Tetragonal K2ZrWO6 from first principles

The starting structure is that of KTaO3 (Pm-3m), with Ta replaced by equal parts of Zr and W in one ordered arrangement.

Quantum ESPRESSO relaxed the cell in PBEsol, with GBRV 1.5 ultrasoft PBEsol pseudopotentials, cutoffs of 50 Ry for the orbitals and 400 Ry for the density, and Gaussian smearing of 0.1 eV. A copy was also relaxed with the machine-learned potential PET-MAD-S 1.6.

Computing times, on virtual CPUs of a shared server
Method | k-points | One run
PBEsol (Quantum ESPRESSO) | 8×8×4 | 2.1 min on 8 CPUs
SCAN (VASP) | 8×8×4 | not given
PET-MAD-S 1.6 | n/a | under 1 s on 1 CPU
One run is the wall time to compute the 10-atom cell from scratch, at fixed geometry with those k-points, plus any analysis of its bands, orbitals and charges, which differs between methods.

The density of states is a broadened average over interpolated bands, and can be 20% or more from the value at the Fermi level itself.

The crystal is tetragonal (P4/mmm). Its primitive cell in POSCAR format:
K2ZrWO6
1.0
0 0 4.0206
-4.0206 0 0
0 -8.1524 0
O K Zr W
6 2 1 1
Direct
0.5 0 0
0 0.5 0
0 0 0.2291
0.5 0 0.5
0 0.5 0.5
0 0 0.7709
0.5 0.5 0.2588
0.5 0.5 0.7412
0 0 0.5
0 0 0

At 0 K, local-orbital PBE in the program CP2K finds it unstable, with imaginary vibration at the zone centre (down to 262i cm⁻¹).

Property | Method and value
Formation energy (eV/atom) | PBEsol gives −2.515
Volume per atom (Å³) | PBEsol gives 13.18, PET-MAD-S 1.6 gives 13.34
Bulk modulus (GPa) | PET-MAD-S 1.6 gives 159
Density of states at E_F (states/eV per atom) | PBEsol gives 0.10
Highest phonon at Γ (cm⁻¹) | PET-MAD-S 1.6 gives 859

It has no band gap in PBEsol, and the states at the Fermi level are mainly O p and W d.